Relaxed structures: In3GaSe2S2

Biaxial strain was applied to In3GaSe2S2 in the (0001) plane. Positive strain is tensile. The atoms and the rest of the lattice relaxed, so that the only stress is the imposed one.

In3GaSe2S2 (P3m1), relaxed in PBE+D3(BJ) (VASP):
{"group": "P3m1", "cell": {"a": 3.886, "c": 16.291}, "sites": [["Ga", "1a", 0, 0, 0.8279], ["In", "1a", 0, 0, 0.6665], ["In", "1c", "2/3", "1/3", 0.1708], ["In", "1c", "2/3", "1/3", 0.3421], ["S", "1a", 0, 0, 0.4143], ["S", "1c", "2/3", "1/3", 0.5943], ["Se", "1a", 0, 0, 0.0866], ["Se", "1c", "2/3", "1/3", 0.8975]]}

In3GaSe2S2 (P3m1), -3% biaxial strain in the (0001) plane, relaxed in PBE+D3(BJ) (VASP):
{"group": "P3m1", "cell": {"a": 3.77, "c": 16.582}, "sites": [["Ga", "1a", 0, 0, 0.8269], ["In", "1a", 0, 0, 0.6688], ["In", "1c", "2/3", "1/3", 0.172], ["In", "1c", "2/3", "1/3", 0.3399], ["S", "1a", 0, 0, 0.415], ["S", "1c", "2/3", "1/3", 0.5935], ["Se", "1a", 0, 0, 0.0854], ["Se", "1c", "2/3", "1/3", 0.8984]]}

In3GaSe2S2 (P3m1), -1.5% biaxial strain in the (0001) plane, relaxed in PBE+D3(BJ) (VASP):
{"group": "P3m1", "cell": {"a": 3.828, "c": 16.44}, "sites": [["Ga", "1a", 0, 0, 0.8274], ["In", "1a", 0, 0, 0.6677], ["In", "1c", "2/3", "1/3", 0.1714], ["In", "1c", "2/3", "1/3", 0.3409], ["S", "1a", 0, 0, 0.4146], ["S", "1c", "2/3", "1/3", 0.594], ["Se", "1a", 0, 0, 0.086], ["Se", "1c", "2/3", "1/3", 0.898]]}

In3GaSe2S2 (P3m1), +1.5% biaxial strain in the (0001) plane, relaxed in PBE+D3(BJ) (VASP):
{"group": "P3m1", "cell": {"a": 3.945, "c": 16.128}, "sites": [["Ga", "1a", 0, 0, 0.8283], ["In", "1a", 0, 0, 0.6651], ["In", "1c", "2/3", "1/3", 0.1702], ["In", "1c", "2/3", "1/3", 0.3435], ["S", "1a", 0, 0, 0.4142], ["S", "1c", "2/3", "1/3", 0.5945], ["Se", "1a", 0, 0, 0.0872], ["Se", "1c", "2/3", "1/3", 0.897]]}

In3GaSe2S2 (P3m1), +3% biaxial strain in the (0001) plane, relaxed in PBE+D3(BJ) (VASP):
{"group": "P3m1", "cell": {"a": 4.003, "c": 15.951}, "sites": [["Ga", "1a", 0, 0, 0.8289], ["In", "1a", 0, 0, 0.6636], ["In", "1c", "2/3", "1/3", 0.1695], ["In", "1c", "2/3", "1/3", 0.3449], ["S", "1a", 0, 0, 0.4142], ["S", "1c", "2/3", "1/3", 0.5946], ["Se", "1a", 0, 0, 0.0876], ["Se", "1c", "2/3", "1/3", 0.8967]]}

In3GaSe2S2 (P3m1), +3% biaxial strain in the (0001) plane, other dimensions held, relaxed in PBE+D3(BJ) (VASP):
{"group": "P3m1", "cell": {"a": 4.003, "c": 16.291}, "sites": [["Ga", "1a", 0, 0, 0.8275], ["In", "1a", 0, 0, 0.6651], ["In", "1c", "2/3", "1/3", 0.1709], ["In", "1c", "2/3", "1/3", 0.3433], ["S", "1a", 0, 0, 0.4116], ["S", "1c", "2/3", "1/3", 0.597], ["Se", "1a", 0, 0, 0.0903], ["Se", "1c", "2/3", "1/3", 0.8943]]}
